Computed properties of HfZr2Ti5N8 (R3m)

The starting structure is that of TiN (Fm-3m), with 1/8 of the Ti replaced by Hf and 1/4 of the Ti replaced by Zr in one ordered arrangement.

Structure relaxed by r2SCAN in our DFT code. Relaxed separately: the machine-learned potential PET-OMat-S, the hybrid HSE06 (our DFT code) and the hybrid HISS (our DFT code).

Computing times, on virtual CPUs of a shared AMD EPYC server
Method | k-points | One run
r2SCAN (our DFT code) | 11×11×11 | 3.5 min on 2 CPUs
r2SCAN (VASP) | 11×11×11 | not given
OFR2 (VASP) | 11×11×11 | not given
rSCAN (VASP) | 11×11×11 | not given
HSE06 (our DFT code) | 10×10×10 | 1.8 min on 16 CPUs
HISS (our DFT code) | 10×10×10 | 98 s on 16 CPUs
PET-OMat-S | n/a | under 1 s on 1 CPU
PBEsol+DMFT (w2dynamics) | 12×12×12 | not given
One run is the wall time to compute the 16-atom cell from scratch, at fixed geometry with those k-points, plus any analysis of its bands, orbitals and charges, which differs between methods. DMFT's k-points and times are for primitive cells, which can have fewer atoms, and one run covers its bands and all the iterations of its loop.

HSE06 tends to make a metal's bands too wide and its moments too large, so a GGA is often nearer to measurement. HISS tends to make a metal's bands too wide and its moments too large, so a GGA is often nearer to measurement. HISS is a doubly range-separated hybrid on PBE, with exact exchange only at middle range. The density of states is a broadened average over interpolated bands, and can be 20% or more from the value at the Fermi level itself. The k-mesh alone can make changes of about 3% in the density of states, so its trend here is hardly resolved.

data_HfZr2Ti5N8
_symmetry_space_group_name_H-M 'R3m'
_symmetry_Int_Tables_number 160
_cell_length_a 3.093
_cell_length_b 3.093
_cell_length_c 60.338
_cell_angle_alpha 90
_cell_angle_beta 90
_cell_angle_gamma 120
loop_
_atom_site_label
_atom_site_fract_x
_atom_site_fract_y
_atom_site_fract_z
N1 0 0 0.3119
N2 0 0 0.9352
N3 0 0 0.5618
N4 0 0 0.1888
N5 0 0 0.816
N6 0 0 0.4369
N7 0 0 0.0642
N8 0 0 0.6852
Ti1 0 0 0.9992
Ti2 0 0 0.2479
Ti3 0 0 0.8754
Ti4 0 0 0.5023
Ti5 0 0 0.7506
Zr1 0 0 0.1264
Zr2 0 0 0.3746
Hf1 0 0 0.6236

Method | Formation energy (eV/atom) | Bulk modulus (GPa) | Density of states within 0.4 eV of E_F (states/eV per atom)
r2SCAN | −1.897 | n/a | 0.39
PET-OMat-S | −1.757 | 253 | n/a
HSE06 | −1.785 | n/a | 0.32
HISS | n/a | n/a | 0.30

At 0 K, PBEsol in our DFT code finds no imaginary vibration at the zone centre.